Relaxed structures: YSc2InC

In YSc2InC, a fraction x of the In atoms was replaced by Ga. Every composition used one cell of 10 atoms with 2 of these sites, and the atoms and the lattice relaxed.

YSc2InC (P4/mmm), relaxed in optB86b-vdW (VASP):
{"group": "P4/mmm", "cell": {"a": 4.566, "c": 4.832}, "sites": [["C", "1b", 0, 0, 0.5], ["In", "1c", 0.5, 0.5, 0], ["Sc", "2e", 0, 0.5, 0.5], ["Y", "1a", 0, 0, 0]]}

YSc2InC (P4/mmm), relaxed in vdW-DF2 (VASP):
{"group": "P4/mmm", "cell": {"a": 4.657, "c": 4.943}, "sites": [["C", "1b", 0, 0, 0.5], ["In", "1c", 0.5, 0.5, 0], ["Sc", "2e", 0, 0.5, 0.5], ["Y", "1a", 0, 0, 0]]}

YSc2InC (P4/mmm), relaxed in r2SCAN+D3(BJ) (our DFT code):
{"group": "P4/mmm", "cell": {"a": 4.566, "c": 4.836}, "sites": [["C", "1b", 0, 0, 0.5], ["In", "1c", 0.5, 0.5, 0], ["Sc", "2e", 0, 0.5, 0.5], ["Y", "1a", 0, 0, 0]]}

YSc2InC (P4/mmm), relaxed in HSEsol (our DFT code):
{"group": "P4/mmm", "cell": {"a": 4.544, "c": 4.818}, "sites": [["C", "1b", 0, 0, 0.5], ["In", "1c", 0.5, 0.5, 0], ["Sc", "2e", 0, 0.5, 0.5], ["Y", "1a", 0, 0, 0]]}

YSc2InC (P4/mmm), relaxed in optB88-vdW (SIESTA):
{"group": "P4/mmm", "cell": {"a": 4.585, "c": 4.865}, "sites": [["C", "1b", 0, 0, 0.5], ["In", "1c", 0.5, 0.5, 0], ["Sc", "2e", 0, 0.5, 0.5], ["Y", "1a", 0, 0, 0]]}

Y2Sc4InGaC2 (I4/mmm), relaxed in PBEsol (our DFT code):
{"group": "I4/mmm", "cell": {"a": 6.375, "c": 9.578}, "sites": [["C", "4d", 0, 0.5, 0.25], ["Ga", "2a", 0, 0, 0], ["In", "2b", 0, 0, 0.5], ["Sc", "8f", 0.25, 0.25, 0.25], ["Y", "4c", 0, 0.5, 0]]}

Y2Sc4InGaC2 (I4/mmm), relaxed in optB86b-vdW (VASP):
{"group": "I4/mmm", "cell": {"a": 6.405, "c": 9.617}, "sites": [["C", "4d", 0, 0.5, 0.25], ["Ga", "2a", 0, 0, 0], ["In", "2b", 0, 0, 0.5], ["Sc", "8f", 0.25, 0.25, 0.25], ["Y", "4c", 0, 0.5, 0]]}

Y2Sc4InGaC2 (I4/mmm), relaxed in vdW-DF2 (VASP):
{"group": "I4/mmm", "cell": {"a": 6.529, "c": 9.841}, "sites": [["C", "4d", 0, 0.5, 0.25], ["Ga", "2a", 0, 0, 0], ["In", "2b", 0, 0, 0.5], ["Sc", "8f", 0.25, 0.25, 0.25], ["Y", "4c", 0, 0.5, 0]]}

Y2Sc4InGaC2 (I4/mmm), relaxed in r2SCAN+D3(BJ) (our DFT code):
{"group": "I4/mmm", "cell": {"a": 6.402, "c": 9.622}, "sites": [["C", "4d", 0, 0.5, 0.25], ["Ga", "2a", 0, 0, 0], ["In", "2b", 0, 0, 0.5], ["Sc", "8f", 0.25, 0.25, 0.25], ["Y", "4c", 0, 0.5, 0]]}

Y2Sc4InGaC2 (I4/mmm), relaxed in HSE06 (our DFT code):
{"group": "I4/mmm", "cell": {"a": 6.425, "c": 9.662}, "sites": [["C", "4d", 0, 0.5, 0.25], ["Ga", "2a", 0, 0, 0], ["In", "2b", 0, 0, 0.5], ["Sc", "8f", 0.25, 0.25, 0.25], ["Y", "4c", 0, 0.5, 0]]}

Y2Sc4InGaC2 (I4/mmm), relaxed in HSEsol (our DFT code):
{"group": "I4/mmm", "cell": {"a": 6.376, "c": 9.588}, "sites": [["C", "4d", 0, 0.5, 0.25], ["Ga", "2a", 0, 0, 0], ["In", "2b", 0, 0, 0.5], ["Sc", "8f", 0.25, 0.25, 0.25], ["Y", "4c", 0, 0.5, 0]]}

Y2Sc4InGaC2 (I4/mmm), relaxed in optB88-vdW (SIESTA):
{"group": "I4/mmm", "cell": {"a": 6.431, "c": 9.685}, "sites": [["C", "4d", 0, 0.5, 0.25], ["Ga", "2a", 0, 0, 0], ["In", "2b", 0, 0, 0.5], ["Sc", "8f", 0.25, 0.25, 0.25], ["Y", "4c", 0, 0.5, 0]]}

YSc2GaC (P4/mmm), relaxed in optB86b-vdW (VASP):
{"group": "P4/mmm", "cell": {"a": 4.489, "c": 4.783}, "sites": [["C", "1b", 0, 0, 0.5], ["Ga", "1c", 0.5, 0.5, 0], ["Sc", "2e", 0, 0.5, 0.5], ["Y", "1a", 0, 0, 0]]}

YSc2GaC (P4/mmm), relaxed in r2SCAN+D3(BJ) (our DFT code):
{"group": "P4/mmm", "cell": {"a": 4.486, "c": 4.783}, "sites": [["C", "1b", 0, 0, 0.5], ["Ga", "1c", 0.5, 0.5, 0], ["Sc", "2e", 0, 0.5, 0.5], ["Y", "1a", 0, 0, 0]]}

YSc2GaC (P4/mmm), relaxed in HSEsol (our DFT code):
{"group": "P4/mmm", "cell": {"a": 4.47, "c": 4.768}, "sites": [["C", "1b", 0, 0, 0.5], ["Ga", "1c", 0.5, 0.5, 0], ["Sc", "2e", 0, 0.5, 0.5], ["Y", "1a", 0, 0, 0]]}
